Relaxed structures: UPt2

In UPt2, every Pt atom was replaced by Ni, Cu, Ag or Au. Each began in the structure of UPt2, and the atoms and the lattice relaxed within its symmetry.

UPt2 (Cmcm), spin-polarized, relaxed in PBEsol (our DFT code):
{"group": "Cmcm", "cell": {"a": 4.111, "b": 9.722, "c": 5.586}, "sites": [["Pt", "4a", 0, 0, 0], ["Pt", "4c", 0, 0.3669, 0.75], ["U", "4c", 0, 0.3276, 0.25]]}

UPt2 (Cmcm), spin-polarized, relaxed in optPBE-vdW (VASP) (doubtful):
{"group": "Cmcm", "cell": {"a": 4.218, "b": 9.859, "c": 5.709}, "sites": [["Pt", "4a", 0, 0, 0], ["Pt", "4c", 0, 0.3649, 0.75], ["U", "4c", 0, 0.3283, 0.25]]}

UPt2 (Cmcm), spin-polarized, relaxed in HSE06 (our DFT code) (doubtful):
{"group": "Cmcm", "cell": {"a": 4.181, "b": 9.908, "c": 5.702}, "sites": [["Pt", "4a", 0, 0, 0], ["Pt", "4c", 0, 0.3743, 0.75], ["U", "4c", 0, 0.3236, 0.25]]}

UNi2 (Cmcm), unstable to distortion according to a learned potential, relaxed in optPBE-vdW (VASP):
{"group": "Cmcm", "cell": {"a": 3.751, "b": 9.475, "c": 5.26}, "sites": [["Ni", "4a", 0, 0, 0], ["Ni", "4c", 0, 0.3798, 0.75], ["U", "4c", 0, 0.3249, 0.25]]}

UNi2 (Cmcm), unstable to distortion according to a learned potential, relaxed in HSE06 (our DFT code):
{"group": "Cmcm", "cell": {"a": 3.656, "b": 9.386, "c": 5.195}, "sites": [["Ni", "4a", 0, 0, 0], ["Ni", "4c", 0, 0.3744, 0.75], ["U", "4c", 0, 0.3284, 0.25]]}

UCu2 (Cmcm), spin-polarized, unstable to distortion according to a learned potential, relaxed in HSE06 (our DFT code) (doubtful):
{"group": "Cmcm", "cell": {"a": 4.166, "b": 10.327, "c": 5.089}, "sites": [["Cu", "4a", 0, 0, 0], ["Cu", "4c", 0, 0.4306, 0.25], ["U", "4c", 0, 0.286, 0.75]]}

UAg2 (Cmcm), spin-polarized, relaxed in HSE06 (our DFT code):
{"group": "Cmcm", "cell": {"a": 4.718, "b": 10.537, "c": 5.719}, "sites": [["Ag", "4a", 0, 0, 0], ["Ag", "4c", 0, 0.4164, 0.25], ["U", "4c", 0, 0.2854, 0.75]]}

UAu2 (Cmcm), spin-polarized, relaxed in HSE06 (our DFT code) (doubtful):
{"group": "Cmcm", "cell": {"a": 4.685, "b": 9.905, "c": 5.956}, "sites": [["Au", "4a", 0, 0, 0], ["Au", "4c", 0, 0.3907, 0.75], ["U", "4c", 0, 0.2999, 0.25]]}
